Relaxed structures: RuSi

Films of RuSi with (110) faces were cut to different thicknesses. Each has the bulk's composition, and bare surfaces. The in-plane lattice was held at the bulk's, and all atoms relaxed.

The (110) surface of RuSi (Pm-3m), 12.4 Å film, relaxed in PBEsol (VASP):
12
Lattice="2.9106 0 0 0 4.1162 0 0 0 23.3056" pbc="T T F"
Si 1.455 0 6.46
Ru 0 2.058 6.597
Si 1.455 2.058 8.526
Ru 0 0 8.618
Si 1.455 0 10.629
Ru 0 2.058 10.626
Ru 0 0 12.679
Si 1.455 2.058 12.676
Ru 0 2.058 14.687
Si 1.455 0 14.78
Ru 0 0 16.709
Si 1.455 2.058 16.846
